Relaxed structures: Mg2SiO4

In Mg2SiO4, one Si atom in 4 was replaced by B, Ga or Bi. All runs used one cell of 28 atoms, in which the atoms and the lattice relaxed.

B substituting for Si in Mg2SiO4 (Imma), 1 in 4, spin-polarized, relaxed in HSE06:
28
Lattice="5.635 0 0 2.8175 5.7106 -4.0636 2.8175 5.7594 4.1319" pbc="T T T"
O 5.635 5.804 -2.062
Mg 4.26 4.162 -2.021
Mg 7.01 4.162 -2.021
O 8.452 6.098 -1.806
O 5.635 2.793 -1.747
O 8.452 8.587 -1.64
Si 8.452 10.066 -0.88
B 8.452 7.28 -0.785
Mg 5.635 8.593 -0.231
O 4.077 7.181 -0.069
O 7.193 7.181 -0.069
O 4.175 4.325 0.04
O 7.095 4.325 0.04
Mg 5.635 5.769 -0.014
O 7.095 10.085 0.044
O 9.81 10.085 0.044
O 1.461 1.383 0.069
O 4.174 1.383 0.069
Mg 5.635 2.837 0.333
Si 2.817 4.368 0.938
Si 2.817 1.374 0.965
O 2.817 2.874 1.756
O 5.635 8.586 1.818
O 2.817 5.597 2.017
Mg 4.214 7.167 2.04
Mg 7.056 7.167 2.04
O 5.635 5.614 2.114
Mg 2.817 5.757 4.073

B substituting for Si in Mg2SiO4 (Imma), 1 in 4, spin-polarized, relaxed in PBEsol:
28
Lattice="5.663 0 0 2.8315 5.7045 -4.1161 2.8315 5.6862 4.0908" pbc="T T T"
Mg 8.495 5.717 -4.098
Mg 4.256 4.229 -2.053
Mg 7.07 4.229 -2.053
O 5.663 5.805 -2.102
O 8.495 5.976 -1.894
O 5.663 2.835 -1.78
O 8.495 8.491 -1.746
Si 8.495 9.976 -0.97
B 8.495 7.133 -0.938
Mg 5.663 8.537 -0.321
O 4.089 7.101 -0.145
O 7.237 7.101 -0.145
O 1.474 1.392 0.041
O 4.189 1.392 0.041
O 4.197 4.3 0.022
O 7.129 4.3 0.022
Mg 5.663 5.722 -0.036
O 7.128 10 -0.044
O 9.861 10 -0.044
Mg 5.663 2.834 0.306
Si 2.832 4.351 0.923
Si 2.832 1.365 0.952
O 5.663 8.498 1.733
O 2.832 2.861 1.754
O 2.832 5.576 2.011
Mg 4.23 7.106 2.016
Mg 7.096 7.106 2.016
O 5.663 5.543 2.072

B substituting for Si in Mg2SiO4 (Imma), 1 in 4, spin-polarized, relaxed in r2SCAN:
28
Lattice="5.6441 0 0 2.822 5.707 -4.0815 2.822 5.7208 4.1009" pbc="T T T"
O 5.644 5.801 -2.079
Mg 4.256 4.19 -2.033
Mg 7.032 4.19 -2.033
O 5.644 2.812 -1.765
O 8.466 6.037 -1.843
O 8.466 8.545 -1.699
B 8.466 7.206 -0.865
Si 8.466 10.02 -0.928
Mg 5.644 8.566 -0.274
O 4.081 7.141 -0.114
O 7.207 7.141 -0.114
O 4.181 4.311 0.032
O 7.107 4.311 0.032
Mg 5.644 5.741 -0.025
O 7.106 10.04 -0.004
O 9.826 10.04 -0.004
O 1.467 1.387 0.058
O 4.177 1.387 0.058
Mg 5.644 2.836 0.311
Si 2.822 4.357 0.93
Si 2.822 1.37 0.961
O 2.822 2.867 1.755
O 5.644 8.539 1.773
O 2.822 5.586 2.007
Mg 4.219 7.134 2.027
Mg 7.07 7.134 2.027
O 5.644 5.581 2.088
Mg 8.466 5.727 4.084

Ga substituting for Si in Mg2SiO4 (Imma), 1 in 4, spin-polarized, relaxed in HSE06:
28
Lattice="5.7497 0 0 2.8748 5.7879 -4.1662 2.8748 5.772 4.1439" pbc="T T T"
Mg 2.875 5.763 -4.138
O 5.75 5.948 -2.153
Mg 4.364 4.372 -2.113
Mg 7.135 4.372 -2.113
O 2.875 5.718 -2.138
O 8.625 8.786 -1.903
O 5.75 2.903 -1.8
Ga 8.625 7.135 -0.958
Si 8.625 10.162 -0.997
Mg 5.75 8.656 -0.436
O 7.25 10.113 -0.074
O 9.999 10.113 -0.074
O 1.501 1.416 0.036
O 4.249 1.416 0.036
O 4.239 4.386 0.018
O 7.261 4.386 0.018
Mg 5.75 5.806 0.049
O 4.396 7.257 0.076
O 7.104 7.257 0.076
Mg 5.75 2.908 0.237
Si 2.875 1.386 0.925
Si 2.875 4.398 0.919
O 2.875 2.893 1.713
O 2.875 5.62 2.017
O 5.75 8.634 1.976
Mg 4.27 7.18 2.081
Mg 7.23 7.18 2.081
O 5.75 5.681 2.174

Ga substituting for Si in Mg2SiO4 (Imma), 1 in 4, spin-polarized, relaxed in PBEsol:
28
Lattice="5.7595 0 0 2.8798 5.8039 -4.1655 2.8798 5.7846 4.1387" pbc="T T T"
O 2.88 5.74 -2.155
Mg 4.334 4.337 -2.116
Mg 7.185 4.337 -2.116
O 5.76 5.95 -2.13
O 8.639 8.817 -1.915
O 5.76 2.898 -1.808
Ga 8.639 7.161 -0.991
Si 8.639 10.205 -1.006
Mg 5.759 8.695 -0.317
O 7.268 10.153 -0.08
O 10.011 10.153 -0.08
O 4.251 4.391 0.021
O 7.268 4.391 0.021
Mg 5.759 5.798 0.034
O 4.39 7.246 0.049
O 7.129 7.246 0.049
Mg 5.76 11.566 -0.027
O 1.498 1.425 0.051
O 4.261 1.425 0.051
Mg 5.759 2.907 0.251
Si 2.88 4.408 0.936
Si 2.88 1.397 0.951
O 2.88 2.905 1.756
O 5.76 8.664 1.848
O 2.88 5.656 2.017
Mg 4.319 7.228 2.084
Mg 7.2 7.228 2.084
O 5.759 5.707 2.15

Ga substituting for Si in Mg2SiO4 (Imma), 1 in 4, spin-polarized, relaxed in r2SCAN:
28
Lattice="5.7525 0 0 2.8763 5.7912 -4.1597 2.8763 5.7654 4.1237" pbc="T T T"
Mg 4.346 4.342 -2.117
Mg 7.159 4.342 -2.117
O 2.876 5.719 -2.144
O 5.753 5.939 -2.137
O 8.629 8.79 -1.916
O 5.753 2.895 -1.806
Ga 8.629 7.142 -0.986
Si 8.629 10.171 -1.013
Mg 5.753 8.672 -0.361
O 7.259 10.122 -0.092
O 9.998 10.122 -0.092
O 4.241 4.379 0.018
O 7.264 4.379 0.018
Mg 5.753 5.788 0.032
Mg 5.753 11.535 -0.024
O 1.501 1.419 0.05
O 4.251 1.419 0.05
O 4.391 7.238 0.051
O 7.114 7.238 0.051
Mg 5.753 2.902 0.237
Si 2.876 1.39 0.944
Si 2.876 4.393 0.926
O 2.876 2.896 1.739
O 5.753 8.628 1.863
O 2.876 5.633 2.007
O 5.753 5.684 2.146
Mg 4.298 7.195 2.075
Mg 7.207 7.195 2.075

Bi substituting for Si in Mg2SiO4 (Imma), 1 in 4, spin-polarized, relaxed in HSE06:
28
Lattice="5.7833 0 0 2.8917 5.8999 -4.1561 2.8917 5.9766 4.2623" pbc="T T T"
O 2.892 5.599 -2.296
Mg 4.353 4.312 -2.105
Mg 7.214 4.312 -2.105
O 5.783 6.109 -2.076
O 5.783 2.928 -1.777
Bi 8.675 7.283 -1.064
Mg 5.783 8.931 -0.081
O 7.322 10.392 0.006
O 10.028 10.392 0.006
O 1.495 1.467 0.126
O 4.289 1.467 0.126
O 4.251 4.535 0.082
O 7.316 4.535 0.082
Mg 5.783 3.016 0.223
Mg 5.783 5.923 0.156
O 4.462 7.43 0.206
O 7.105 7.43 0.206
Si 2.892 1.455 1.001
Si 2.892 4.505 1.017
O 2.892 2.978 1.803
O 5.783 8.906 1.987
O 2.892 5.771 2.084
O 5.783 3.348 2.205
Mg 4.372 7.489 2.238
Mg 7.194 7.489 2.238
O 5.783 5.97 2.303
Si 5.783 4.636 3.246
Mg 2.892 5.899 4.17

Bi substituting for Si in Mg2SiO4 (Imma), 1 in 4, spin-polarized, relaxed in PBEsol:
28
Lattice="5.7997 0 0 2.8999 5.9112 -4.1639 2.8999 5.9859 4.2672" pbc="T T T"
O 2.9 5.6 -2.303
Mg 4.37 4.323 -2.11
Mg 7.23 4.323 -2.11
O 5.8 6.106 -2.073
O 5.8 2.93 -1.782
Bi 8.7 7.295 -1.067
Mg 5.8 8.953 -0.102
O 7.339 10.41 0.007
O 10.06 10.41 0.007
O 1.494 1.468 0.126
O 4.306 1.468 0.126
O 4.266 4.539 0.076
O 7.333 4.539 0.076
Mg 5.8 3.017 0.223
Mg 5.8 5.93 0.151
O 4.488 7.448 0.213
O 7.111 7.448 0.213
Si 2.9 1.451 1.007
Si 2.9 4.516 1.016
O 2.9 2.982 1.818
O 5.8 8.92 1.988
O 2.9 5.791 2.089
O 5.8 3.364 2.192
Mg 4.381 7.498 2.24
Mg 7.219 7.498 2.24
O 5.8 5.988 2.302
Si 5.8 4.647 3.25
Mg 2.9 5.911 4.178

Bi substituting for Si in Mg2SiO4 (Imma), 1 in 4, spin-polarized, relaxed in r2SCAN:
28
Lattice="5.7873 0 0 2.8937 5.9029 -4.1532 2.8937 5.9797 4.2594" pbc="T T T"
O 2.894 5.59 -2.298
Mg 4.359 4.315 -2.103
Mg 7.216 4.315 -2.103
O 5.787 6.104 -2.07
O 5.787 2.927 -1.78
Bi 8.681 7.288 -1.068
Mg 5.787 8.939 -0.088
O 7.326 10.397 0.006
O 10.036 10.397 0.006
O 1.494 1.467 0.128
O 4.293 1.467 0.128
O 4.254 4.535 0.081
O 7.32 4.535 0.081
Mg 5.787 3.017 0.22
Mg 5.787 5.925 0.154
O 4.472 7.437 0.212
O 7.102 7.437 0.212
Si 2.894 1.453 1.005
Si 2.894 4.508 1.016
O 2.894 2.979 1.811
O 5.787 8.909 1.991
O 2.894 5.779 2.084
O 5.787 3.365 2.19
Mg 4.373 7.491 2.237
Mg 7.202 7.491 2.237
O 5.787 5.978 2.301
Si 5.787 4.641 3.242
Mg 2.894 5.902 4.168
